Tetragonal Ag2Cu2Al from first principles

The starting structure is that of Ag (Fm-3m), with 1/5 of the Ag replaced by Al and 2/5 of the Ag replaced by Cu in one ordered arrangement.

The geometry is from PBEsol (VASP, 500 eV cutoff) under symmetry constraints. Values from the machine-learned potential PET-OMAD-S follow a separate relaxation.

Computing times, on virtual CPUs of a shared server
Method | k-points | One run
PBEsol (VASP) | 13×13×13 | 3.5 min on 1 CPU
r2SCAN (VASP) | 13×13×13 | 5.5 min on 4 CPUs
PET-OMAD-S | n/a | under 1 s on 1 CPU
One run is the wall time to compute the 5-atom cell from scratch, at fixed geometry with those k-points, plus any analysis of its bands, orbitals and charges, which differs between methods.

The density of states is a broadened average over interpolated bands, and can be 20% or more from the value at the Fermi level itself.

The crystal is tetragonal, I4mm (No. 107), with a = 2.981 Å, c = 15.902 Å. Its sites are Al 2a (0, 0, 0.7832); Cu 2a (0, 0, 0.6151), 2a (0, 0, 0.1967); Ag 2a (0, 0, 0.0137), 2a (0, 0, 0.3913).

Property | PBEsol | PET-OMAD-S
Formation energy (eV/atom) | −0.062 | −0.054
Volume per atom (Å³) | 14.13 | 14.11
Bulk modulus (GPa) | 129 | 121
Density of states at E_F (states/eV per atom) | 0.26 | n/a
Shear modulus (GPa) | 38 | 30
Debye temperature from elasticity (K) | 291 | 258
Highest phonon at Γ (cm⁻¹) | 283 | 279

It has no band gap in PBEsol. The force field EAM has no result, as it relaxes the parent to another structure.

At 0 K, PBEsol finds no imaginary vibration at the zone centre.